CaFeOTe (P21/m)

This crystal was built from CaFeOSe (Cmc21) by replacing Se by Te.

How was it computed?
We optimised the atoms and lattice with plane-wave r2SCAN in our DFT code, keeping the symmetry. For comparison we relaxed it with the hybrid HSE06 (our DFT code).

Computing times, on virtual CPUs of a shared AMD EPYC server
Method | k-points | One run
r2SCAN (our DFT code) | 4×4×4 | 2.9 min on 2 CPUs
r2SCAN+rVV10 (our DFT code) | 4×4×4 | 94 s on 2 CPUs
TASK (VASP) | 4×4×4 | not given
HSE06 (our DFT code) | 3×3×3 | 98 s on 4 CPUs
PBE0 (VASP) | 3×2×2 | not given
PBEsol+DMFT (w2dynamics) | 10×6×10 | not given
One run is the wall time to compute the 16-atom cell from scratch, at fixed geometry with those k-points, plus any analysis of its bands, orbitals and charges, which differs between methods. Semilocal runs correct the energies, forces and stresses of HSE06 (our DFT code) for a coarse k-mesh, and a single run's time leaves them out. DMFT's k-points and times are for primitive cells, which can have fewer atoms, and one run covers its bands and all the iterations of its loop.

To within 0.02 Å, the relaxed crystal has the higher symmetry Cmcm. In a test of crystals so near a higher symmetry, about one in twenty had stopped over 1 meV per atom short of its minimum. Spin-orbit coupling is left out of the properties listed below, though the crystal holds Te. The HSE06 k-mesh is coarse, which can put its gap about 0.05 eV off. Bulk CaFeOTe was computed with one antiparallel order, which can lower its symmetry. At its relaxed geometry under PBEsol, the parallel order ends about 180 meV per magnetic atom higher, and no other order was tried.

Where are the atoms?
The crystal is monoclinic (P21/m). Its 16-atom cell in POSCAR format:
CaFeOTe
1.0
0 0 6.1413
2.0401 -6.5224 0
8.1605 -0.0002 0
O Ca Fe Te
4 4 4 4
Direct
0.9586 0.1719 0.207
0.4586 0.8281 0.293
0.9586 0.1719 0.707
0.4586 0.8281 0.793
0.4585 0.6612 0.0847
0.9586 0.3388 0.4153
0.4586 0.6612 0.5847
0.9585 0.3388 0.9153
0.7086 0 0.25
0.2086 0 0.25
0.7086 0 0.75
0.2086 0 0.75
0.9586 0.7392 0.0654
0.4585 0.2608 0.4346
0.9585 0.7392 0.5654
0.4586 0.2608 0.9346

What does the calculation predict?
Method | Band gap (eV) | Formation energy (eV/atom) | Volume per atom (Å³)
r2SCAN | 1.41 | −1.643 | 20.43
HSE06 | 2.48 | −1.754 | 20.70

In r2SCAN the gap is indirect; the valence edge is mainly Fe d. PBEsol in our DFT code disagrees on the band gap, giving 0.48 eV. Local-orbital PBEsol in the program CP2K disagrees on the band gap, giving 0.64 eV. Dynamical mean-field theory (PBEsol+DMFT in w2dynamics; U = 7.2 eV and J = 0.82 eV on Fe d; a static U of 8 eV on O p and 2 eV on Te p) describes the paramagnet at 600 K. Such results depend on U and J, and a gap is typically 0.6 eV off. The paramagnet is an insulator, whose states are 80% Fe d just below the gap and 28% just above. It has a gap of about 1.6 eV and unscreened d moments of up to 3.8 μB.

What is known of its stability?
At 0 K, r2SCAN finds a vibration that is very soft or unstable, though PBEsol in our DFT code finds no imaginary vibration at the zone centre.